Computed properties of Fe2Si8As3P5 (P1)

Fe2Si8As3P5 was derived from FeSi4P4 (P1) by replacing 37.5% of the P by As in an ordered pattern.

VASP relaxed the cell in HSE06, with PBE PAW potentials (Si, P, Fe, As), a 450 eV cutoff, Gaussian smearing of 0.02 eV, 25% exact exchange screened at 0.2 1/Å, and energies, forces and stresses corrected to twice the k-points along each axis by r2SCAN's change. A copy was also relaxed with r2SCAN (VASP).

Computing times, on virtual CPUs of a shared Intel Xeon server
Method | k-points | One run
HSE06 (VASP) | 3×3×2 | 9.1 min on 16 CPUs
r2SCAN (VASP) | 4×4×3 | 5.4 min on 4 CPUs
MGGAC (VASP) | 4×4×3 | 9.8 min on 1 CPU
HSE12 (VASP) | 2×2×2 | 5.3 min on 8 CPUs
One run is the wall time to compute the 18-atom cell from scratch, at fixed geometry with those k-points, plus any analysis of its bands, orbitals and charges, which differs between methods. Semilocal runs correct the energies, forces and stresses of HSE06 (VASP) for a coarse k-mesh, and a single run's time leaves them out.

The properties listed below are for a state with no moment on Fe. The formation energy's elemental references include orthorhombic P. The HSE06 k-mesh is coarse, which can put its gap about 0.05 eV off.

The crystal is triclinic (P1). Its primitive cell in POSCAR format:
Fe2Si8As3P5
1.0
-3.0374 5.3178 0.0093
2.6652 0.2734 -5.6932
-6.7715 -5.3109 0.0057
Si P As Fe
8 5 3 2
Direct
0.8373 0.5615 0.4987
0.3237 0.5637 0.999
0.6895 0.1125 0.0924
0.1911 0.1247 0.5907
0.9488 0.7878 0.1602
0.444 0.7786 0.6545
0.7126 0.3017 0.7372
0.2132 0.3048 0.2424
0.7714 0.6878 0.7595
0.2697 0.6906 0.2625
0.5588 0.2324 0.3424
0.0554 0.2328 0.8396
0.1603 0.4351 0.5135
0.8253 0.8838 0.4235
0.3235 0.8813 0.9206
0.6568 0.434 0.0167
0.9959 0.0031 0.0005
0.4947 0.0026 0.4992

Band gap (eV): HSE06 gives 1.80, r2SCAN gives 1.27
Formation energy (eV/atom): HSE06 gives −0.152, r2SCAN gives −0.192
Volume per atom (Å³): HSE06 gives 16.48, r2SCAN gives 16.61

In HSE06 the gap is indirect.

At 0 K, the machine-learned potential SevenNet-l3i5 finds no imaginary vibration in a supercell of 72 atoms. Its HSE06 energy of mixing from FeSi4P4 and FeSi4As4 in the P1 structure is +10 meV/atom.